Relaxed structures: HfMoN2

Biaxial strain was applied to HfMoN2 in the (0001) plane. Positive strain is tensile. The atoms and the rest of the lattice relaxed, so that the only stress is the imposed one.

HfMoN2 (P-3m1), -1% biaxial strain in the (0001) plane, relaxed in LDA (VASP):
{"group": "P-3m1", "cell": {"a": 2.879, "c": 5.759}, "sites": [["Hf", "1a", 0, 0, 0], ["Mo", "1b", 0, 0, 0.5], ["N", "2d", "1/3", "2/3", 0.7419]]}

HfMoN2 (P-3m1), +1% biaxial strain in the (0001) plane, relaxed in LDA (VASP):
{"group": "P-3m1", "cell": {"a": 2.937, "c": 5.7}, "sites": [["Hf", "1a", 0, 0, 0], ["Mo", "1b", 0, 0, 0.5], ["N", "2d", "1/3", "2/3", 0.7436]]}

HfMoN2 (P-3m1), +2% biaxial strain in the (0001) plane, relaxed in LDA (VASP):
{"group": "P-3m1", "cell": {"a": 2.966, "c": 5.668}, "sites": [["Hf", "1a", 0, 0, 0], ["Mo", "1b", 0, 0, 0.5], ["N", "2d", "1/3", "2/3", 0.7444]]}

HfMoN2 (P-3m1), +2% biaxial strain in the (0001) plane, other dimensions held, relaxed in LDA (VASP):
{"group": "P-3m1", "cell": {"a": 2.966, "c": 5.73}, "sites": [["Hf", "1a", 0, 0, 0], ["Mo", "1b", 0, 0, 0.5], ["N", "2d", "1/3", "2/3", 0.744]]}
